Computed properties of Y2Pt3PdGa2 (P3m1)

The starting structure is a calculated one from the Open Quantum Materials Database.

r2SCAN: meta-GGA DFT (our DFT code), gave the structure
HSE06: hybrid DFT (our DFT code), at the r2SCAN geometry
PBEsol: plane-wave DFT (VASP), relaxed for itself
MACE-MPA-0: machine-learned potential, relaxed for itself

Computing times, on virtual CPUs of a shared AMD EPYC server
Method | k-points | One run
r2SCAN (our DFT code) | 10×10×4 | 96 s on 1 CPU
r2SCAN (VASP) | 10×10×4 | not given
PBEsol (VASP) | 10×10×4 | not given
MS-B86bl (VASP) | 10×10×4 | not given
r2SCAN+SOC (our DFT code) | 10×10×4 | 2.9 min on 8 CPUs
HSE06 (our DFT code) | 8×8×3 | 93 s on 4 CPUs
HISS (our DFT code) | 8×8×3 | 85 s on 4 CPUs
MACE-MPA-0 | n/a | under 1 s on 1 CPU
One run is the wall time to compute the 8-atom cell from scratch, at fixed geometry with those k-points, plus any analysis of its bands, orbitals and charges, which differs between methods.

HSE06 tends to make a metal's bands too wide and its moments too large, so a GGA is often nearer to measurement. The density of states is a broadened average over interpolated bands, and can be 20% or more from the value at the Fermi level itself. The k-mesh alone can make changes of about 3% in the density of states, so its trend here is hardly resolved.

The crystal is trigonal (P3m1). Its primitive cell in POSCAR format:
Y2Pt3PdGa2
1.0
4.3488 0 0
-2.1744 3.7662 0
0 0 9.1109
Ga Y Pd Pt
2 2 1 3
Direct
0.6667 0.3333 0.2499
0.6667 0.3333 0.7563
0 0 0.9998
0.3333 0.6667 0.4968
0 0 0.6666
0 0 0.3341
0.3333 0.6667 0.1667
0.3333 0.6667 0.8273

At 0 K, MACE-MPA-0 finds no imaginary vibration in a supercell of 32 atoms.

Formation energy (eV/atom): r2SCAN gives −1.102, PBEsol gives −1.023, MACE-MPA-0 gives −1.046
Volume per atom (Å³): r2SCAN gives 18.65, PBEsol gives 18.23, MACE-MPA-0 gives 19.17
Bulk modulus (GPa): MACE-MPA-0 gives 116
Density of states at E_F (states/eV per atom): r2SCAN gives 0.49, HSE06 gives 0.40, PBEsol gives 0.50

It has no band gap in r2SCAN. It has none in HSE06 or HISS either.